Relaxed structures: Hg3Se2Te

In Hg3Se2Te, a fraction x of the Te atoms was replaced by S. Every composition used one cell of 12 atoms with 2 of these sites, and the atoms and the lattice relaxed.

Hg3Se2Te (Cm), relaxed in PBEsol (our DFT code):
{"group": "Cm", "cell": {"a": 7.657, "b": 4.433, "c": 10.847, "beta": 90.13}, "sites": [["Hg", "2a", 0.1665, 0.5, 0.347], ["Hg", "2a", 0.3334, 0, 0.6657], ["Hg", "2a", 0.5, 0.5, 0.9882], ["Se", "2a", 0.1668, 0.5, 0.5902], ["Se", "2a", 0.3333, 0, 0.9113], ["Te", "2a", 0.5, 0.5, 0.2475]]}

Hg3Se2Te (Cm), relaxed in N12 (VASP):
{"group": "Cm", "cell": {"a": 7.728, "b": 4.472, "c": 10.935, "beta": 90.1}, "sites": [["Hg", "2a", 0.0002, 0, 0.9889], ["Hg", "2a", 0.1664, 0.5, 0.3462], ["Hg", "2a", 0.3333, 0, 0.666], ["Se", "2a", 0.1667, 0.5, 0.5897], ["Se", "2a", 0.3335, 0, 0.9113], ["Te", "2a", 0.4999, 0.5, 0.248]]}

Hg3Se2Te (Cm), relaxed in r2SCAN (our DFT code):
{"group": "Cm", "cell": {"a": 7.729, "b": 4.471, "c": 10.936, "beta": 90.1}, "sites": [["Hg", "2a", 0, 0, 0.9882], ["Hg", "2a", 0.1666, 0.5, 0.347], ["Hg", "2a", 0.3334, 0, 0.6657], ["Se", "2a", 0.1667, 0.5, 0.5903], ["Se", "2a", 0.3333, 0, 0.9111], ["Te", "2a", 0, 0, 0.2476]]}

Hg3Se2Te (Cm), relaxed in r2SCANh (our DFT code):
{"group": "Cm", "cell": {"a": 7.704, "b": 4.453, "c": 10.906, "beta": 90.03}, "sites": [["Hg", "2a", 0.0002, 0, 0.9884], ["Hg", "2a", 0.1662, 0.5, 0.3469], ["Hg", "2a", 0.3334, 0, 0.6658], ["Se", "2a", 0.1668, 0.5, 0.5902], ["Se", "2a", 0.3335, 0, 0.9111], ["Te", "2a", 0.4999, 0.5, 0.2476]]}

Hg3Se2Te (Cm), relaxed in HSE06 (our DFT code):
{"group": "Cm", "cell": {"a": 7.724, "b": 4.461, "c": 10.934, "beta": 90.01}, "sites": [["Hg", "2a", 0.0002, 0, 0.9887], ["Hg", "2a", 0.1663, 0.5, 0.3465], ["Hg", "2a", 0.3333, 0, 0.6661], ["Se", "2a", 0.1667, 0.5, 0.5898], ["Se", "2a", 0.3335, 0, 0.9112], ["Te", "2a", 0.5, 0.5, 0.2477]]}

Hg3Se2Te (Cm), relaxed in vdW-DF-C09 (SIESTA):
{"group": "Cm", "cell": {"a": 7.717, "b": 4.466, "c": 10.867, "beta": 90.12}, "sites": [["Hg", "2a", 0.0004, 0, 0.987], ["Hg", "2a", 0.1669, 0.5, 0.3468], ["Hg", "2a", 0.3325, 0, 0.6653], ["Se", "2a", 0.1661, 0.5, 0.5915], ["Se", "2a", 0.3338, 0, 0.912], ["Te", "2a", 0.0003, 0, 0.2475]]}

Hg6Se4TeS (Cm), relaxed in N12 (VASP):
{"group": "Cm", "cell": {"a": 22.764, "b": 4.392, "c": 7.592, "beta": 109.32}, "sites": [["Hg", "2a", 0.0054, 0, 0.0086], ["Hg", "2a", 0.1671, 0.5, 0.0164], ["Hg", "2a", 0.1677, 0, 0.4801], ["Hg", "2a", 0.3312, 0, 0.9972], ["Hg", "2a", 0.335, 0.5, 0.5068], ["Hg", "2a", 0.4937, 0, 0.4891], ["S", "2a", 0.1259, 0, 0.1235], ["Se", "2a", 0.292, 0, 0.6234], ["Se", "2a", 0.292, 0.5, 0.1312], ["Se", "2a", 0.4575, 0, 0.1176], ["Se", "2a", 0.4583, 0.5, 0.6304], ["Te", "2a", 0.1242, 0.5, 0.6256]]}

Hg6Se4TeS (Cm), relaxed in r2SCANh (our DFT code):
{"group": "Cm", "cell": {"a": 22.738, "b": 4.369, "c": 7.577, "beta": 109.44}, "sites": [["Hg", "2a", 0.0058, 0, 0.012], ["Hg", "2a", 0.1672, 0.5, 0.0161], ["Hg", "2a", 0.1682, 0, 0.4801], ["Hg", "2a", 0.3294, 0, 0.9954], ["Hg", "2a", 0.3369, 0.5, 0.5105], ["Hg", "2a", 0.4926, 0, 0.4849], ["S", "2a", 0.1259, 0, 0.1229], ["Se", "2a", 0.2921, 0.5, 0.1335], ["Se", "2a", 0.2923, 0, 0.623], ["Se", "2a", 0.4564, 0, 0.1147], ["Se", "2a", 0.4595, 0.5, 0.6321], ["Te", "2a", 0.1237, 0.5, 0.6247]]}

Hg6Se4TeS (Cm), relaxed in HSE06 (our DFT code):
{"group": "Cm", "cell": {"a": 22.79, "b": 4.38, "c": 7.598, "beta": 109.46}, "sites": [["Hg", "2a", 0.0051, 0, 0.0098], ["Hg", "2a", 0.167, 0.5, 0.0163], ["Hg", "2a", 0.1683, 0, 0.4802], ["Hg", "2a", 0.3303, 0, 0.9964], ["Hg", "2a", 0.336, 0.5, 0.5079], ["Hg", "2a", 0.4934, 0, 0.4876], ["S", "2a", 0.1256, 0, 0.1232], ["Se", "2a", 0.2919, 0.5, 0.1319], ["Se", "2a", 0.2924, 0, 0.6234], ["Se", "2a", 0.4569, 0, 0.1169], ["Se", "2a", 0.4589, 0.5, 0.6311], ["Te", "2a", 0.1241, 0.5, 0.6252]]}

Hg6Se4TeS (Cm), relaxed in vdW-DF-C09 (SIESTA):
{"group": "Cm", "cell": {"a": 22.628, "b": 4.393, "c": 7.545, "beta": 108.98}, "sites": [["Hg", "2a", 0.0079, 0, 0.0211], ["Hg", "2a", 0.1666, 0, 0.4737], ["Hg", "2a", 0.1686, 0.5, 0.0146], ["Hg", "2a", 0.3267, 0, 0.993], ["Hg", "2a", 0.3394, 0.5, 0.5214], ["Hg", "2a", 0.4897, 0, 0.479], ["S", "2a", 0.1271, 0, 0.1175], ["Se", "2a", 0.2912, 0, 0.6209], ["Se", "2a", 0.2937, 0.5, 0.1411], ["Se", "2a", 0.4548, 0, 0.1085], ["Se", "2a", 0.462, 0.5, 0.6381], ["Te", "2a", 0.1224, 0.5, 0.6211]]}

Hg3Se2S (Cm), relaxed in PBEsol (our DFT code):
{"group": "Cm", "cell": {"a": 7.395, "b": 4.278, "c": 10.487, "beta": 90.1}, "sites": [["Hg", "2a", 0, 0, 0.0095], ["Hg", "2a", 0.1667, 0.5, 0.3241], ["Hg", "2a", 0.3333, 0, 0.6674], ["S", "2a", 0, 0, 0.2518], ["Se", "2a", 0.1666, 0.5, 0.5778], ["Se", "2a", 0.3334, 0, 0.9194]]}

Hg3Se2S (Cm), relaxed in N12 (VASP):
{"group": "Cm", "cell": {"a": 7.454, "b": 4.309, "c": 10.564, "beta": 90.08}, "sites": [["Hg", "2a", 0.167, 0.5, 0.3245], ["Hg", "2a", 0.3331, 0, 0.667], ["Hg", "2a", 0.4999, 0.5, 0.0095], ["S", "2a", 0.0002, 0, 0.2517], ["Se", "2a", 0.1665, 0.5, 0.5778], ["Se", "2a", 0.3333, 0, 0.9195]]}

Hg3Se2S (Cm), relaxed in r2SCAN (our DFT code):
{"group": "Cm", "cell": {"a": 7.46, "b": 4.313, "c": 10.575, "beta": 90.08}, "sites": [["Hg", "2a", 0, 0, 0.0092], ["Hg", "2a", 0.1668, 0.5, 0.3244], ["Hg", "2a", 0.3333, 0, 0.6674], ["S", "2a", 0, 0, 0.2517], ["Se", "2a", 0.1666, 0.5, 0.5779], ["Se", "2a", 0.3333, 0, 0.9194]]}

Hg3Se2S (Cm), relaxed in HSE06 (our DFT code):
{"group": "Cm", "cell": {"a": 7.458, "b": 4.305, "c": 10.57, "beta": 90.01}, "sites": [["Hg", "2a", 0.0001, 0, 0.0089], ["Hg", "2a", 0.1666, 0.5, 0.6673], ["Hg", "2a", 0.3333, 0, 0.3248], ["S", "2a", 0.5, 0.5, 0.2514], ["Se", "2a", 0.1667, 0.5, 0.9194], ["Se", "2a", 0.3333, 0, 0.5781]]}

Hg3Se2S (Cm), relaxed in vdW-DF-C09 (SIESTA):
{"group": "Cm", "cell": {"a": 7.432, "b": 4.303, "c": 10.568, "beta": 90.13}, "sites": [["Hg", "2a", 0.0002, 0, 0.0111], ["Hg", "2a", 0.1662, 0.5, 0.323], ["Hg", "2a", 0.3335, 0, 0.6674], ["S", "2a", 0.4997, 0.5, 0.2526], ["Se", "2a", 0.1669, 0.5, 0.5766], ["Se", "2a", 0.3335, 0, 0.9194]]}
